Relaxed structures from a DFT study of Si on Dy's site in Dy2O3 (Ia-3)

They can include metastable forms and reference structures, such as a clean host or a free molecule. Learned potentials proposed many of the starting structures, and made any amorphous part.

A periodic cell (Dy31O48Si, net moment 1 μB), relaxed in DD-RSH-CAM:
80
Lattice="0 0 -10.5989 0 10.5989 0 10.5989 0 0" pbc="T T T"
Dy 7.923 2.319 -10.594
Dy 2.605 2.957 -10.566
Dy 5.293 5.298 -10.577
Dy 7.933 7.622 -10.591
Dy 5.283 10.523 -10.562
O 6.785 3.92 -9.547
O 1.504 6.711 -9.536
O 4.478 8.82 -9.496
O 9.176 9.246 -9.55
O 9.545 1.503 -9.225
O 1.036 3.83 -9.232
O 6.388 6.758 -9.196
O 6.623 1.043 -9.097
O 3.909 4.158 -9.067
O 9.262 6.379 -9.084
O 3.443 1.023 -9.043
O 1.585 9.725 -8.945
Dy 0.036 7.958 -8.271
Dy 5.284 2.601 -8.18
Si 2.617 0.029 -7.996
Dy 8.274 0.002 -7.952
Dy 2.316 5.321 -7.936
Dy 7.625 5.299 -7.948
Dy 5.27 7.994 -7.687
Dy 0.021 2.66 -7.632
O 1.589 0.928 -7.044
O 3.442 9.631 -6.994
O 9.263 4.234 -6.804
O 3.914 6.435 -6.802
O 6.618 9.558 -6.795
O 6.398 3.821 -6.696
O 1.044 6.8 -6.663
O 9.534 9.107 -6.7
O 9.174 1.364 -6.375
O 4.44 1.724 -6.424
O 1.507 3.904 -6.366
O 6.79 6.674 -6.356
Dy 2.713 2.334 -5.296
Dy 7.95 2.964 -5.308
Dy 0.012 5.304 -5.299
Dy 5.303 5.299 -5.319
Dy 2.685 7.669 -5.261
Dy 7.928 8.286 -5.311
Dy 0.006 10.553 -5.317
Dy 5.211 10.589 -5.299
O 9.111 6.673 -4.251
O 1.433 9.206 -4.277
O 6.79 1.349 -4.25
O 3.798 3.934 -4.238
O 1.032 1.481 -4.002
O 9.553 3.801 -3.928
O 4.264 6.714 -3.921
O 6.434 9.102 -3.902
O 3.909 1.095 -3.754
O 6.677 4.247 -3.828
O 1.4 6.371 -3.808
O 9.255 9.584 -3.83
Dy 5.303 2.639 -2.987
Dy 10.586 7.954 -2.986
Dy 7.608 0.002 -2.653
Dy 8.268 5.304 -2.652
Dy 2.334 10.556 -2.71
Dy 2.992 5.278 -2.644
Dy 5.259 7.989 -2.366
Dy 0.01 2.639 -2.333
O 9.258 1.044 -1.482
O 1.383 4.215 -1.451
O 6.651 6.353 -1.485
O 3.911 9.597 -1.486
O 6.335 1.488 -1.351
O 9.531 6.799 -1.369
O 4.235 3.752 -1.316
O 1.035 9.101 -1.333
O 1.539 1.36 -1.067
O 9.107 3.926 -1.055
O 3.781 6.652 -1.068
O 6.788 9.252 -1.019
Dy 0.026 0.04 -0.016
Dy 10.591 5.321 -0.004
Dy 2.711 8.274 -0.015
